Crystal record: Zr3MoW (Cmcm)

This crystal was modelled from Ta3W2 (I4/mmm) by replacing Ta by Zr, then replacing 50% of the W by Mo in an ordered pattern.

Our DFT code relaxed the cell in r2SCAN, with our DFT code's soft PAW datasets, plane waves to 500 eV, Gaussian smearing of 0.1 eV. That geometry also served for the hybrid HSE06 (our DFT code). A copy was also relaxed with PBEsol (our DFT code).

Computing times, on virtual CPUs of a shared Intel Xeon server
Method | k-points | One run
r2SCAN (our DFT code) | 9×9×9 | 2.4 min on 2 CPUs
r2SCAN (VASP) | 9×9×9 | not given
PBEsol (our DFT code) | 9×9×9 | 3.5 min on 1 CPU
HSE06 (our DFT code) | 9×9×9 | 88 s on 16 CPUs
One run is the wall time to compute the 10-atom cell from scratch, at fixed geometry with those k-points, plus any analysis of its bands, orbitals and charges, which differs between methods.

HSE06 tends to make a metal's bands too wide and its moments too large, so a GGA is often nearer to measurement. The density of states is a broadened average over interpolated bands, and can be 20% or more from the value at the Fermi level itself.

The crystal is orthorhombic (Cmcm). Its primitive cell in POSCAR format:
Zr3MoW
1.0
0 3.3946 3.3946
0 3.3938 -3.3938
-8.5732 1.6973 1.6973
Zr Mo W
6 2 2
Direct
0.9996 0 0.0007
0.5004 0.5 0.9993
0.1861 0 0.6278
0.6878 0.5 0.6245
0.3139 0.5 0.3722
0.8122 0 0.3755
0.4004 0 0.1993
0.0996 0.5 0.8007
0.8984 0.5 0.2032
0.6016 0 0.7968

Formation energy (eV/atom): r2SCAN gives 0.147, PBEsol gives 0.110
Volume per atom (Å³): r2SCAN gives 19.75, PBEsol gives 18.99
Density of states within 0.4 eV of E_F (states/eV per atom): r2SCAN gives 1.34, HSE06 gives 1.08, PBEsol gives 1.42

It has no band gap in r2SCAN, and the states at the Fermi level are mainly Zr d, W d and Mo d. It has none in HSE06 either. The force field EAM has no result, as it relaxes the crystal to another structure.

At 0 K, the machine-learned potential PET-MAD-S 1.6 finds no imaginary vibration in a supercell of 40 atoms. In r2SCAN it is unstable against its elements.